Relaxed structures: MgO

The crystal structure of MgO was changed from P63/mmc to Pm-3m or zinc blende. The composition was held, and the atoms and the lattice relaxed within each structure's symmetry.

MgO (P63/mmc), relaxed in SG4 (VASP):
{"group": "P6_3/mmc", "cell": {"a": 3.488, "c": 4.188}, "sites": [["Mg", "2c", "1/3", "2/3", 0.25], ["O", "2d", "1/3", "2/3", 0.75]]}

MgO (Pm-3m), unstable to distortion according to a learned potential, relaxed in LDA (SIESTA):
{"group": "Pm-3m", "cell": {"a": 2.611}, "sites": [["Mg", "1a", 0, 0, 0], ["O", "1b", 0.5, 0.5, 0.5]]}

MgO (F-43m), relaxed in SG4 (VASP):
{"group": "F-43m", "cell": {"a": 4.568}, "sites": [["Mg", "4a", 0, 0, 0], ["O", "4d", 0.25, 0.25, 0.75]]}
